Crystal record: NaGeCl3 (R3c)

The starting structure is a calculated one, made by putting other elements into a structure from the Materials Project or the Crystallography Open Database and relaxing it with the learned potential PET-OMat.

Method
We optimised the atoms and lattice with plane-wave r2SCAN in our DFT code, keeping the symmetry. We then ran the hybrid HSE06 (our DFT code) on the result. For comparison we relaxed it with PBEsol (our DFT code).

Computing times, on virtual CPUs of a shared AMD EPYC server
Method | k-points | One run
r2SCAN (our DFT code) | 4×4×4 | 44 s on 1 CPU
PBEsol (our DFT code) | 4×4×4 | 18 s on 1 CPU
r2SCAN+D3(BJ)-ATM (our DFT code) | 4×4×4 | 21 s on 1 CPU
HSE06 (our DFT code) | 2×2×2 | 33 s on 1 CPU
DD-r2SCANH (VASP) | 2×2×2 | not given
HSE06+BSE (VASP) | 5×5×5 | not given
One run is the wall time to compute the 10-atom cell from scratch, at fixed geometry with those k-points, plus any analysis of its bands, orbitals and charges, which differs between methods. One run of DD-r2SCANH (VASP) leaves out the run for its permittivity. The time of a method with +BSE in its name includes its semilocal bands and screening, but not the run whose gap it borrows.

Properties
Property | Method and value
Band gap (eV) | r2SCAN gives 4.16, HSE06 gives 4.75, PBEsol gives 2.94
Formation energy (eV/atom) | r2SCAN gives −1.375, PBEsol gives −1.250
Volume per atom (Å³) | r2SCAN gives 29.83, PBEsol gives 27.16
Mean static permittivity | r2SCAN gives 4.7, PBEsol gives 7.6
Bulk modulus (GPa) | PBEsol gives 8

In r2SCAN the gap is nearly direct; the valence edge is mainly Cl p and Ge s; the conduction edge is mainly Ge p. The hybrid DD-r2SCANH in the program VASP disagrees on the band gap, giving 6.42 eV. Excitons were added by the Bethe-Salpeter equation (HSE06+BSE, in VASP), on PBEsol bands moved rigidly to the gap of HSE06. In tests, such excitons' binding energies lay up to 35% above those of published calculations. The ions are held still. In a polar crystal their screening weakens the real binding, at times severalfold if it is well under 1 eV. The equation's k-mesh and limited bands can put its refractive index 5% off, or 10% near the absorption edge. HSE06's gap is often 1 to 3 eV too narrow in a wide-gap crystal, and about 1 eV in a thin film, which puts the excitons too low by as much, and an index up to 15% too high. In HSE06+BSE, the lowest direct exciton's binding energy is 1.09 eV, the lowest bright exciton's energy is 3.71 eV and the mean refractive index at 589 nm is 1.94. The binding energy counts from the smallest direct gap, and that exciton is bright.

Stability
At 0 K, r2SCAN finds no imaginary vibration at the zone centre, though local-orbital vdW-DF2 in the program SIESTA finds a vibration that is very soft or unstable.

Structure
The crystal is trigonal (R3c). Its primitive cell in POSCAR format:
NaGeCl3
1.0
-3.5916 -2.0736 -6.6765
0 4.1472 -6.6765
3.5916 -2.0736 -6.6765
Na Cl Ge
2 6 2
Direct
0.9989 0.9989 0.9989
0.4989 0.4989 0.4989
0.1851 0.6441 0.8538
0.6441 0.8538 0.1851
0.8538 0.1851 0.6441
0.3538 0.1441 0.6851
0.6851 0.3538 0.1441
0.1441 0.6851 0.3538
0.8275 0.8275 0.8275
0.3275 0.3275 0.3275